Relaxed structures: Hf3NbMo2N6

One point defect at a time was put into Hf3NbMo2N6: N vacancy (site 1 of 2); Hf vacancy (site 1 of 3). The perfect cell has 48 atoms. Its lattice was held, and the atoms relaxed.

A neutral N vacancy (site 1 of 2) in Hf3NbMo2N6 (R3), 48-atom cell, relaxed in r2SCAN:
47
Lattice="5.1587 -2.9784 5.7745 0 -5.9567 -5.7745 5.1587 2.9784 -5.7745" pbc="T T T"
Mo 5.116 -3.012 -8.679
N 4.27 -4.47 -7.207
N 6.873 -2.998 -7.244
N 4.3 -1.477 -7.226
Mo 0.017 -5.947 -5.757
Hf 2.617 -4.46 -5.753
Hf 7.74 -4.47 -5.792
Hf 5.184 -2.963 -5.796
Mo 7.712 -1.494 -5.759
Hf 5.172 -0.004 -5.774
N 3.439 -5.959 -4.3
N 8.588 -5.958 -4.339
N 0.864 -4.467 -4.299
N 6.026 -4.45 -4.328
N 3.428 -3 -4.346
N 8.606 -2.983 -4.328
N 6.011 -1.489 -4.285
N 3.431 0.002 -4.309
N 6.019 1.476 -4.312
Nb 7.745 -7.346 -2.928
Mo 5.177 -5.947 -2.919
Nb 5.095 -2.986 -2.896
Mo 2.59 -1.562 -2.93
Mo 7.8 -1.454 -2.912
Nb 7.735 1.46 -2.894
Hf 2.564 -4.47 -2.837
Hf 7.735 -4.443 -2.85
Hf 5.116 0.005 -2.84
N 4.306 -7.454 -1.459
N 6.868 -2.96 -1.477
N 6.873 0.003 -1.458
N 6.895 -5.964 -1.443
N 4.295 -4.47 -1.433
N 1.715 -2.971 -1.441
N 4.28 -1.5 -1.449
N 9.488 -1.477 -1.431
Hf 5.176 -5.99 -0.017
Mo 7.731 -4.451 0.006
Hf 5.182 -2.988 -0.022
Hf 2.607 -1.507 0.001
Hf 7.737 -1.508 -0.033
Mo 5.153 -0.01 0.02
N 6.016 -4.472 1.45
N 3.457 -2.97 1.429
N 6.027 -1.49 1.453
Nb 5.155 -5.925 2.879
Hf 5.122 -2.968 2.901

A neutral N vacancy (site 1 of 2) in Hf3NbMo2N6 (R3), 48-atom cell, relaxed in PBEsol:
47
Lattice="5.1134 -2.9522 5.7626 0 -5.9045 -5.7626 5.1134 2.9522 -5.7626" pbc="T T T"
Mo 5.099 -2.967 -8.653
N 4.241 -4.428 -7.207
N 6.817 -2.959 -7.214
N 4.263 -1.471 -7.211
Hf 2.588 -4.416 -5.752
Hf 7.673 -4.435 -5.775
Hf 5.128 -2.944 -5.778
Mo 7.665 -1.469 -5.751
Hf 5.12 0.007 -5.765
Mo 5.107 -5.909 -5.748
Mo 10.197 -5.899 -5.728
N 3.434 -5.908 -4.303
N 8.541 -5.912 -4.306
N 0.839 -4.45 -4.306
N 5.954 -4.441 -4.313
N 3.39 -2.949 -4.33
N 8.516 -2.929 -4.313
N 5.988 -1.477 -4.3
N 3.386 -0.019 -4.302
N 5.956 1.494 -4.304
Nb 7.672 -7.304 -2.918
Mo 5.124 -5.912 -2.905
Nb 5.079 -2.95 -2.889
Mo 2.574 -1.541 -2.93
Mo 7.696 -1.461 -2.902
Nb 7.668 1.47 -2.885
Hf 2.546 -4.433 -2.843
Hf 7.665 -4.409 -2.849
Hf 5.086 0.001 -2.846
N 4.27 -7.393 -1.451
N 6.815 -2.941 -1.459
N 6.813 -0.001 -1.455
N 6.827 -5.912 -1.447
N 4.261 -4.433 -1.445
N 1.709 -2.941 -1.444
N 4.241 -1.483 -1.449
N 9.391 -1.462 -1.446
Hf 5.123 -5.926 -0.012
Mo 7.668 -4.425 -0.001
Hf 5.129 -2.961 -0.015
Hf 2.582 -1.496 0.001
Hf 7.671 -1.486 -0.025
N 3.408 -2.964 1.448
N 5.962 -1.453 1.449
N 5.99 -4.435 1.45
Nb 5.119 -5.888 2.874
Hf 5.09 -2.945 2.9

A neutral Hf vacancy (site 1 of 3) in Hf3NbMo2N6 (R3), 48-atom cell, relaxed in r2SCAN:
{"group": "R3", "cell": {"a": 10.317, "c": 17.324}, "sites": [["Hf", "3a", 0, 0, 0.3323], ["Hf", "3a", 0, 0, 0.6818], ["Hf", "9b", 0.0014, 0.5007, 0.8354], ["Hf", "9b", 0.168, 0.8316, 0.9987], ["Hf", "9b", 0.1685, 0.3376, 0.6648], ["Mo", "3a", 0, 0, 0.1614], ["Mo", "3a", 0, 0, 0.9966], ["Mo", "9b", 0.002, 0.5033, 0.1658], ["Mo", "9b", 0.0067, 0.5015, 0.0008], ["N", "9b", 0.0003, 0.3317, 0.9148], ["N", "9b", 0.0005, 0.6678, 0.7501], ["N", "9b", 0.0007, 0.1656, 0.0829], ["N", "9b", 0.1588, 0.486, 0.4142], ["N", "9b", 0.1623, 0.6678, 0.5842], ["N", "9b", 0.1656, 0.0009, 0.4191], ["N", "9b", 0.1669, 0.163, 0.246], ["N", "9b", 0.1673, 0.1638, 0.587], ["Nb", "3a", 0, 0, 0.504], ["Nb", "9b", 0.0249, 0.5142, 0.4992]]}

A neutral Hf vacancy (site 1 of 3) in Hf3NbMo2N6 (R3), 48-atom cell, relaxed in PBEsol:
{"group": "R3", "cell": {"a": 10.227, "c": 17.288}, "sites": [["Hf", "3a", 0, 0, 0.3322], ["Hf", "3a", 0, 0, 0.6799], ["Hf", "9b", 0.0009, 0.5004, 0.835], ["Hf", "9b", 0.1666, 0.8318, 0.9987], ["Hf", "9b", 0.1676, 0.3358, 0.6654], ["Mo", "3a", 0, 0, 0.1621], ["Mo", "3a", 0, 0, 0.9952], ["Mo", "9b", 0.0022, 0.5019, 0.1661], ["Mo", "9b", 0.0034, 0.5, 0.0009], ["N", "9b", 0.0004, 0.1634, 0.0826], ["N", "9b", 0.001, 0.334, 0.5819], ["N", "9b", 0.0015, 0.1668, 0.4182], ["N", "9b", 0.0033, 0.6688, 0.4172], ["N", "9b", 0.1585, 0.4842, 0.4158], ["N", "9b", 0.1631, 0.6687, 0.5833], ["N", "9b", 0.1664, 0.1636, 0.2469], ["N", "9b", 0.1666, 0.1638, 0.5862], ["Nb", "3a", 0, 0, 0.5032], ["Nb", "9b", 0.0186, 0.51, 0.4992]]}
